Relaxed structures: Si2CGe

The amount of Ga in Si2CGe was varied, by putting it in place of one Si atom (3-fold site) in cells of 32 and 8 atoms. In each cell the atoms and the lattice relaxed.

Ga substituting for Si (3-fold site) in Si2CGe (P63mc), 6.25% Ga, relaxed in PBEsol (GPAW) (doubtful):
{"group": "P3m1", "cell": {"a": 6.862, "c": 11.935}, "sites": [["C", "1c", "2/3", "1/3", 0.4987], ["C", "1c", "2/3", "1/3", 0.999], ["C", "3d", 0.1671, 0.3342, 0.5001], ["C", "3d", 0.1758, 0.3517, 0.9967], ["Ga", "1a", 0, 0, 0.0412], ["Ge", "1a", 0, 0, 0.2452], ["Ge", "1b", "1/3", "2/3", 0.7383], ["Ge", "3d", 0.0021, 0.5011, 0.2434], ["Ge", "3d", 0.3318, 0.1659, 0.7448], ["Si", "1b", "1/3", "2/3", 0.5418], ["Si", "1c", "2/3", "1/3", 0.338], ["Si", "1c", "2/3", "1/3", 0.8395], ["Si", "3d", 0.0083, 0.5042, 0.0415], ["Si", "3d", 0.166, 0.3319, 0.3406], ["Si", "3d", 0.1697, 0.3394, 0.8391], ["Si", "3d", 0.3332, 0.1666, 0.5439]]}

Ga substituting for Si (3-fold site) in Si2CGe (P63mc), 25% Ga, relaxed in PBEsol (GPAW) (doubtful):
8
Lattice="1.7166 -2.9732 0 -3.4332 0 0 0 0 -12.2352" pbc="T T T"
C 0 0 -12.125
Si 0 0 -10.316
Ge -1.717 -0.991 -9.077
Si -1.717 -0.991 -6.682
C 0 0 -6.143
Si 0 0 -4.229
Ge 0 -1.982 -2.979
Ga 0 -1.982 -0.423
